AuInGeSe4 (I-4)

This crystal was modelled from AgInGeSe4 (I-4) by replacing Ag by Au.

We optimised the atoms and lattice with plane-wave HSE06 in VASP, keeping the symmetry. For comparison we relaxed it with r2SCAN (VASP) and the machine-learned potential PET-OMat-S.

Computing times, on virtual CPUs of a shared Intel Xeon server
Method | k-points | One run
HSE06 (VASP) | 3×3×3 | not given
r2SCAN (VASP) | 6×6×6 | not given
MS2 (GPAW) | 6×6×6 | 3.1 min on 4 CPUs
r2SCAN50 (VASP) | 4×4×4 | not given
PET-OMat-S | n/a | under 1 s on 1 CPU
One run is the wall time to compute the 7-atom cell from scratch, at fixed geometry with those k-points, plus any analysis of its bands, orbitals and charges, which differs between methods. Semilocal runs correct the energies, forces and stresses of HSE06 (VASP) for a coarse k-mesh, and a single run's time leaves them out.

The HSE06 k-mesh is coarse, which can put its gap about 0.05 eV off.

The crystal is tetragonal (I-4). Its primitive cell in POSCAR format:
AuInGeSe4
1.0
-2.876 2.876 5.5824
2.876 -2.876 5.5824
2.876 2.876 -5.5824
Ge Se Au In
1 4 1 1
Direct
0.5 0.5 0
0.4225 0.8851 0.0494
0.1149 0.1643 0.5374
0.8357 0.3731 0.9506
0.6269 0.5775 0.4626
0 0 0
0.25 0.75 0.5

In has 4 Se at 2.62 Å; Ge has 4 Se at 2.38 Å; Au has 4 Se at 2.63 Å.

Property | HSE06 | r2SCAN | PET-OMat-S
Band gap (eV) | 1.43 | 0.86 | n/a
Formation energy (eV/atom) | −0.379 | −0.373 | −0.306
Volume per atom (Å³) | 26.39 | 26.26 | 27.24
Bulk modulus (GPa) | n/a | n/a | 29
Harmonic-mean electron mass (m_e) | 0.132 | 0.108 | n/a
Harmonic-mean hole mass (m_e) | 0.53 | 0.51 | n/a

In HSE06 the gap is direct; the valence edge is mainly Se p and Au d. r2SCAN50 typically makes a semiconductor's gap 2.2 eV too wide. The hybrid r2SCAN50 in the program VASP disagrees on the band gap, giving 3.68 eV. PBEsol in the program VASP disagrees on the harmonic-mean hole mass, giving 0.12 m_e.

At 0 K, GAM in the program VASP finds no imaginary vibration at the zone centre.